Ga2In4AsSb5 (Pmm2)

Ga2In4AsSb5 was modelled from Ga2Al4AsSb5 (Pmm2; itself made from AlSb by substitution) by replacing Al by In.

We optimised the atoms and lattice with plane-wave r2SCAN in VASP, keeping the symmetry. We then ran the hybrid HSE06 (VASP) on the result. For comparison we relaxed it with PBEsol (VASP).

Computing times, on virtual CPUs of a shared Intel Xeon server
Method | k-points | One run
r2SCAN (VASP) | 6×2×4 | 3.3 min on 8 CPUs
PBEsol (VASP) | 6×2×4 | 2.7 min on 4 CPUs
SCAN (VASP) | 6×2×4 | 8.8 min on 4 CPUs
MS-B86bl (VASP) | 6×2×4 | 2.6 min on 6 CPUs
B3PW91 (VASP) | 3×1×2 | 1.9 min on 8 CPUs
HSE06 (VASP) | 3×1×2 | 4 min on 8 CPUs
One run is the wall time to compute the 12-atom cell from scratch, at fixed geometry with those k-points, plus any analysis of its bands, orbitals and charges, which differs between methods.

Spin-orbit coupling is left out of the properties listed below, though the crystal holds Sb. The hardness isn't simulated, but is estimated as 0.151 times the shear modulus, by Teter's empirical rule. In tests on known covalent crystals, that was typically within 20% of the measured hardness, and at times 50% off. It leaves out the hardening of real samples by alloying, dopants and other defects.

The crystal is orthorhombic (Pmm2). Its primitive cell in extended XYZ format, in Å:
12
Lattice="4.4839 0 0 0 13.4809 0 0 0 6.332" pbc="T T T"
In 0 0 6.289
In 2.242 2.367 3.132
In 2.242 6.74 3.33
In 2.242 11.114 3.132
Ga 0 4.706 6.292
Ga 0 8.775 6.292
As 0 6.74 4.843
Sb 0 2.451 4.822
Sb 2.242 4.618 1.45
Sb 2.242 8.863 1.45
Sb 0 11.03 4.822
Sb 2.242 0 1.637

At 0 K, PBEsol finds no imaginary vibration at the zone centre.

Property | Method and value
Band gap (eV) | r2SCAN gives 0.00, HSE06 gives 0.19, PBEsol gives 0.00
Formation energy (eV/atom) | r2SCAN gives −0.242, PBEsol gives −0.092
Volume per atom (Å³) | r2SCAN gives 31.90, PBEsol gives 31.44
Bulk modulus (GPa) | r2SCAN gives 47, PBEsol gives 47
Vickers hardness estimate (GPa) | r2SCAN gives 3.9, PBEsol gives 3.5
Shear modulus (GPa) | r2SCAN gives 26, PBEsol gives 23

It has no band gap in r2SCAN.